Relaxed structures: InGaAsSb

In InGaAsSb, every Ga atom was replaced by B or Al. Each began in the structure of InGaAsSb, and the atoms and the lattice relaxed within its symmetry.

InBAsSb (Pmm2), relaxed in PBEsol (VASP):
{"group": "Pmm2", "cell": {"a": 3.367, "b": 4.02, "c": 6.667}, "sites": [["As", "1c", 0.5, 0, 0.8066], ["B", "1a", 0, 0, 0.9799], ["In", "1d", 0.5, 0.5, 0.5453], ["Sb", "1b", 0, 0.5, 0.1681]]}

InAlAsSb (Pmm2), held on the lattice of InGaAsSb, relaxed in PBEsol (VASP):
{"group": "Pmm2", "cell": {"a": 4.287, "b": 4.327, "c": 6.125}, "sites": [["Al", "1a", 0, 0, 0.9822], ["As", "1c", 0.5, 0, 0.7682], ["In", "1d", 0.5, 0.5, 0.5183], ["Sb", "1b", 0, 0.5, 0.2313]]}
